Relaxed structures: CsAlO2

In CsAlO2, one Al atom in 8 was replaced by Zn or Sn. All runs used one cell of 32 atoms, in which the atoms and the lattice relaxed.

Zn substituting for Al in CsAlO2 (Fd-3m), 1 in 8, spin-polarized, relaxed in PBEsol (VASP):
{"group": "P-43m", "cell": {"a": 8.189}, "sites": [["Al", "3c", 0, 0.5, 0.5], ["Al", "4e", 0.2558, 0.2558, 0.7442], ["Cs", "1b", 0.5, 0.5, 0.5], ["Cs", "3d", 0, 0, 0.5], ["Cs", "4e", 0.245, 0.245, 0.245], ["O", "4e", 0.1335, 0.1335, 0.8665], ["O", "12i", 0.1288, 0.3785, 0.6215], ["Zn", "1a", 0, 0, 0]]}

Sn substituting for Al in CsAlO2 (Fd-3m), 1 in 8, spin-polarized, relaxed in PBEsol (VASP):
{"group": "P-43m", "cell": {"a": 8.273}, "sites": [["Al", "3c", 0, 0.5, 0.5], ["Al", "4e", 0.2612, 0.2612, 0.7388], ["Cs", "1b", 0.5, 0.5, 0.5], ["Cs", "3d", 0, 0, 0.5], ["Cs", "4e", 0.2567, 0.2567, 0.2567], ["O", "4e", 0.1396, 0.1396, 0.8604], ["O", "12i", 0.1318, 0.3811, 0.6189], ["Sn", "1a", 0, 0, 0]]}
